Crystal record: LaYPt4Ga4 (P4mm)

LaYPt4Ga4 was derived from LaYPt4Si4 (P4mm; itself made from YIr2Si2 by substitution) by replacing Si by Ga.

Our DFT code relaxed the cell in PBEsol, with our DFT code's soft PAW datasets, plane waves to 420 eV, Gaussian smearing of 0.1 eV. That geometry also served for r2SCAN (VASP). A copy was also relaxed with the machine-learned potential PET-MAD-S 1.6.

Computing times, on virtual CPUs of a shared Intel Xeon (Granite Rapids) server
Method | k-points | One run
PBEsol (our DFT code) | 7×7×3 | 97 s on 1 CPU
r2SCAN (VASP) | 7×7×3 | not given
PET-MAD-S 1.6 | n/a | under 1 s on 1 CPU
One run is the wall time to compute the 10-atom cell from scratch, at fixed geometry with those k-points, plus any analysis of its bands, orbitals and charges, which differs between methods.

The density of states is a broadened average over interpolated bands, and can be 20% or more from the value at the Fermi level itself.

Property | PBEsol | PET-MAD-S 1.6 | r2SCAN
Formation energy (eV/atom) | −0.965 | −1.052 | n/a
Volume per atom (Å³) | 18.46 | 18.95 | n/a
Density of states at E_F (states/eV per atom) | 0.65 | n/a | 0.57

It has no band gap in PBEsol. With 9×9×4 k-points in place of 7×7×3, PBEsol gives a density of states at E_F of 0.53 states/eV per atom.

At 0 K, PET-MAD-S 1.6 finds almost no stiffness against one strain.

The crystal is tetragonal (P4mm). Its primitive cell in extended XYZ format, in Å:
10
Lattice="4.1558 0 0 0 4.1558 0 0 0 10.6911" pbc="T T T"
Ga 2.078 0 5.389
Ga 0 2.078 5.389
Ga 0 0 1.402
Ga 2.078 2.078 9.228
Y 0 0 7.989
La 2.078 2.078 2.736
Pt 0 0 3.903
Pt 2.078 2.078 6.813
Pt 2.078 0 10.648
Pt 0 2.078 10.648